Relaxed structures: TaNiAl2

In TaNiAl2, one Ni atom in 9 was replaced by Co or Zn. All runs used one cell of 36 atoms, in which the atoms and the lattice relaxed.

TaNiAl2 (I-4m2), relaxed in PBE (VASP):
{"group": "I-4m2", "cell": {"a": 3.809, "c": 8.172}, "sites": [["Al", "2b", 0, 0, 0.5], ["Al", "2c", 0, 0.5, 0.25], ["Ni", "2d", 0, 0.5, 0.75], ["Ta", "2a", 0, 0, 0]]}

Co substituting for Ni in TaNiAl2 (I-4m2), 1 in 9, relaxed in PBE (VASP):
{"group": "I-4m2", "cell": {"a": 11.442, "c": 8.133}, "sites": [["Al", "2a", 0, 0, 0], ["Al", "2d", 0, 0.5, 0.75], ["Al", "8g", 0.1702, 0.1702, 0.5], ["Al", "8h", 0.1669, 0.3331, 0.25], ["Al", "8i", 0, 0.1677, 0.7486], ["Al", "8i", 0, 0.3292, 0.0025], ["Co", "2b", 0, 0, 0.5], ["Ni", "8g", 0.1641, 0.1641, 0], ["Ni", "8i", 0, 0.336, 0.5035], ["Ta", "2c", 0, 0.5, 0.25], ["Ta", "8h", 0.1662, 0.3338, 0.75], ["Ta", "8i", 0, 0.1644, 0.2603]]}

Zn substituting for Ni in TaNiAl2 (I-4m2), 1 in 9, relaxed in PBE (VASP):
{"group": "I-4m2", "cell": {"a": 11.42, "c": 8.248}, "sites": [["Al", "2b", 0, 0, 0.5], ["Al", "2c", 0, 0.5, 0.25], ["Al", "8g", 0.1657, 0.1657, 0], ["Al", "8h", 0.1664, 0.3336, 0.75], ["Al", "8i", 0, 0.1673, 0.2608], ["Al", "8i", 0, 0.3379, 0.499], ["Ni", "8g", 0.169, 0.169, 0.5], ["Ni", "8i", 0, 0.3312, 0.999], ["Ta", "2d", 0, 0.5, 0.75], ["Ta", "8h", 0.1668, 0.3332, 0.25], ["Ta", "8i", 0, 0.1683, 0.7415], ["Zn", "2a", 0, 0, 0]]}
